Relaxed structures: NiCu

Biaxial strain was applied to NiCu in the (001) plane. Positive strain is tensile. Indices refer to the conventional cell of the ordered crystal (Pmmn). On the hexagonal axes of the simpler crystal in which Ni and Cu aren't told apart, (001) is of the type {10-10}. The atoms and the rest of the lattice relaxed, so that the only stress is the imposed one.

NiCu (Pmmn), -0.75% biaxial strain in the (001) plane, spin-polarized, relaxed in PBEsol (GPAW):
{"group": "Pmmn", "origin": 2, "cell": {"a": 2.462, "b": 4.047, "c": 4.335}, "sites": [["Cu", "2a", 0.25, 0.25, 0.4166], ["Ni", "2b", 0.25, 0.75, 0.0761]]}

NiCu (Pmmn), +0.75% biaxial strain in the (001) plane, spin-polarized, relaxed in PBEsol (GPAW):
{"group": "Pmmn", "origin": 2, "cell": {"a": 2.499, "b": 4.108, "c": 4.272}, "sites": [["Cu", "2a", 0.25, 0.25, 0.4225], ["Ni", "2b", 0.25, 0.75, 0.0709]]}

NiCu (Pmmn), +1.5% biaxial strain in the (001) plane, spin-polarized, relaxed in PBEsol (GPAW):
{"group": "Pmmn", "origin": 2, "cell": {"a": 2.518, "b": 4.138, "c": 4.244}, "sites": [["Cu", "2a", 0.25, 0.25, 0.4254], ["Ni", "2b", 0.25, 0.75, 0.0683]]}

NiCu (Pmmn), +1.5% biaxial strain in the (001) plane, other dimensions held, spin-polarized, relaxed in PBEsol (GPAW):
{"group": "Pmmn", "origin": 2, "cell": {"a": 2.518, "b": 4.138, "c": 4.303}, "sites": [["Cu", "2a", 0.25, 0.25, 0.4225], ["Ni", "2b", 0.25, 0.75, 0.0704]]}
